Cd5ZnS5Se (P2)

The starting structure is that of CdS (F-43m), with 1/6 of the S replaced by Se and 1/6 of the Cd replaced by Zn in one ordered arrangement.

Structure relaxed by r2SCAN in the program VASP. Also run on that structure: the hybrid HSE06@PBE (GPAW). Relaxed separately: PBEsol (VASP).

Computing times, on virtual CPUs of a shared server
Method | k-points | One run
r2SCAN (VASP) | 5×4×3 | not given
r2SCAN (GPAW) | 5×4×3 | 20 min on 8 CPUs
PBEsol (VASP) | 5×4×3 | not given
r2SCAN+rVV10 (VASP) | 5×4×3 | not given
HSE06@PBE (GPAW) | 3×3×2 | 5 min on 4 CPUs
One run is the wall time to compute the 12-atom cell from scratch, at fixed geometry with those k-points, plus any analysis of its bands, orbitals and charges, which differs between methods.

The formation energy's elemental references include the S8 molecule.

{"space_group": "P2 (No. 3)", "abc_angstrom": [5.841, 5.84, 9.226], "angles": [90, 108.41, 90], "sites": [["S", "2e", 0.3123, 0.7346, 0.151], ["S", "1b", 0, 0.7535, 0.5], ["S", "2e", 0.8405, 0.2656, 0.153], ["Zn", "1a", 0, 0.4983, 0], ["Se", "1d", 0.5, 0.2453, 0.5], ["Cd", "2e", 0.1534, 0.9924, 0.3197], ["Cd", "1c", 0.5, 0.0034, 0], ["Cd", "2e", 0.6677, 0.5072, 0.3239]]}

Zn has 4 S at 2.35 to 2.36 Å.

At 0 K, the machine-learned potential SevenNet-l3i5 finds no imaginary vibration in a supercell of 48 atoms.

Property | r2SCAN | HSE06@PBE | PBEsol
Band gap (eV) | 1.53 | 1.95 | 1.00
Formation energy (eV/atom) | −0.809 | n/a | −0.632
Volume per atom (Å³) | 24.88 | n/a | 24.30
Harmonic-mean electron mass (m_e) | 0.147 | n/a | 0.108
Harmonic-mean hole mass (m_e) | 0.36 | n/a | 0.29

In r2SCAN the gap is direct; the valence edge is mainly S p; the conduction edge is mainly Cd s and S s.